Relaxed structures: ScGaAl2O6

One point defect at a time was put into ScGaAl2O6: Al vacancy (site 1 of 2); Sc vacancy. The perfect cell has 40 atoms. Its lattice was held, and the atoms relaxed.

A neutral Al vacancy (site 1 of 2) in ScGaAl2O6 (R3), 40-atom cell, spin-polarized, relaxed in PBE (VASP):
{"group": "R3", "cell": {"a": 10.003, "c": 13.674}, "sites": [["Al", "3a", 0, 0, 0.3476], ["Al", "9b", 0.0008, 0.5008, 0.6522], ["Al", "9b", 0.0032, 0.5004, 0.3485], ["Ga", "3a", 0, 0, 0.8389], ["Ga", "9b", 0.0047, 0.5011, 0.8597], ["O", "9b", 0.0111, 0.695, 0.078], ["O", "9b", 0.0112, 0.3342, 0.5904], ["O", "9b", 0.0112, 0.1917, 0.0782], ["O", "9b", 0.0178, 0.8117, 0.587], ["O", "9b", 0.0216, 0.1702, 0.7557], ["O", "9b", 0.1558, 0.1492, 0.2547], ["O", "9b", 0.1649, 0.6768, 0.5876], ["O", "9b", 0.1765, 0.0275, 0.414], ["Sc", "3a", 0, 0, 0.1365], ["Sc", "9b", 0.0027, 0.5028, 0.1352]]}
